Relaxed structures: ThIr

In ThIr, one Ir atom in 12 was replaced by Zn, Ga or Cd. All runs used one cell of 24 atoms, in which the atoms and the lattice relaxed.

Zn substituting for Ir in ThIr (Cmcm), 1 in 12, relaxed in r2SCAN:
{"group": "Imm2", "cell": {"a": 8.457, "b": 11.769, "c": 11.407}, "sites": [["Ir", "2b", 0, 0.5, 0.5249], ["Ir", "4c", 0.2473, 0, 0.2161], ["Ir", "4d", 0, 0.1595, 0.5258], ["Ir", "4d", 0, 0.3274, 0.0256], ["Ir", "8e", 0.2493, 0.1655, 0.7248], ["Th", "2a", 0, 0, 0.7553], ["Th", "2b", 0, 0.5, 0.2609], ["Th", "4c", 0.2428, 0.5, 0.987], ["Th", "4d", 0, 0.1666, 0.2611], ["Th", "4d", 0, 0.3308, 0.7622], ["Th", "8e", 0.2385, 0.3276, 0.4887], ["Zn", "2a", 0, 0, 0.0493]]}

Zn substituting for Ir in ThIr (Cmcm), 1 in 12, relaxed in PBEsol:
{"group": "Imm2", "cell": {"a": 8.432, "b": 11.678, "c": 11.165}, "sites": [["Ir", "2b", 0, 0.5, 0.5261], ["Ir", "4c", 0.2474, 0, 0.2158], ["Ir", "4d", 0, 0.1587, 0.5265], ["Ir", "4d", 0, 0.3267, 0.0266], ["Ir", "8e", 0.2495, 0.1656, 0.7237], ["Th", "2a", 0, 0, 0.7559], ["Th", "2b", 0, 0.5, 0.261], ["Th", "4c", 0.2419, 0.5, 0.9866], ["Th", "4d", 0, 0.1668, 0.2619], ["Th", "4d", 0, 0.3307, 0.7622], ["Th", "8e", 0.2386, 0.328, 0.4885], ["Zn", "2a", 0, 0, 0.0487]]}

Ga substituting for Ir in ThIr (Cmcm), 1 in 12, relaxed in r2SCAN:
{"group": "Imm2", "cell": {"a": 8.446, "b": 11.822, "c": 11.4}, "sites": [["Ga", "2b", 0, 0.5, 0.2002], ["Ir", "2a", 0, 0, 0.7251], ["Ir", "4c", 0.2462, 0.5, 0.0349], ["Ir", "4d", 0, 0.1705, 0.2244], ["Ir", "4d", 0, 0.3414, 0.7237], ["Ir", "8e", 0.2493, 0.3346, 0.5248], ["Th", "2a", 0, 0, 0.9885], ["Th", "2b", 0, 0.5, 0.4944], ["Th", "4c", 0.2425, 0, 0.2636], ["Th", "4d", 0, 0.1683, 0.4878], ["Th", "4d", 0, 0.3329, 0.9888], ["Th", "8e", 0.2385, 0.1734, 0.7615]]}

Ga substituting for Ir in ThIr (Cmcm), 1 in 12, relaxed in PBEsol:
{"group": "Imm2", "cell": {"a": 8.414, "b": 11.727, "c": 11.17}, "sites": [["Ga", "2a", 0, 0, 0.049], ["Ir", "2b", 0, 0.5, 0.5262], ["Ir", "4c", 0.2462, 0, 0.2149], ["Ir", "4d", 0, 0.158, 0.527], ["Ir", "4d", 0, 0.3286, 0.0266], ["Ir", "8e", 0.2496, 0.1656, 0.724], ["Th", "2a", 0, 0, 0.7564], ["Th", "2b", 0, 0.5, 0.2615], ["Th", "4c", 0.2419, 0.5, 0.9862], ["Th", "4d", 0, 0.1673, 0.2619], ["Th", "4d", 0, 0.3315, 0.7622], ["Th", "8e", 0.2386, 0.327, 0.4883]]}

Cd substituting for Ir in ThIr (Cmcm), 1 in 12, relaxed in r2SCAN:
{"group": "Imm2", "cell": {"a": 8.502, "b": 11.787, "c": 11.45}, "sites": [["Cd", "2a", 0, 0, 0.0404], ["Ir", "2b", 0, 0.5, 0.5253], ["Ir", "4c", 0.2476, 0.5, 0.7203], ["Ir", "4d", 0, 0.1559, 0.5254], ["Ir", "4d", 0, 0.3254, 0.0262], ["Ir", "8e", 0.2491, 0.3337, 0.2249], ["Th", "2a", 0, 0, 0.7508], ["Th", "2b", 0, 0.5, 0.261], ["Th", "4c", 0.2383, 0.5, 0.9868], ["Th", "4d", 0, 0.1655, 0.2621], ["Th", "4d", 0, 0.3293, 0.7637], ["Th", "8e", 0.2324, 0.3246, 0.4885]]}

Cd substituting for Ir in ThIr (Cmcm), 1 in 12, relaxed in PBEsol:
{"group": "Imm2", "cell": {"a": 8.486, "b": 11.685, "c": 11.201}, "sites": [["Cd", "2b", 0, 0.5, 0.2104], ["Ir", "2a", 0, 0, 0.7232], ["Ir", "4c", 0.2474, 0, 0.5305], ["Ir", "4d", 0, 0.1757, 0.2227], ["Ir", "4d", 0, 0.3457, 0.7239], ["Ir", "8e", 0.2489, 0.1663, 0.0261], ["Th", "2a", 0, 0, 0.9888], ["Th", "2b", 0, 0.5, 0.4992], ["Th", "4c", 0.2368, 0, 0.2636], ["Th", "4d", 0, 0.1711, 0.4862], ["Th", "4d", 0, 0.3345, 0.9872], ["Th", "8e", 0.2322, 0.175, 0.7614]]}
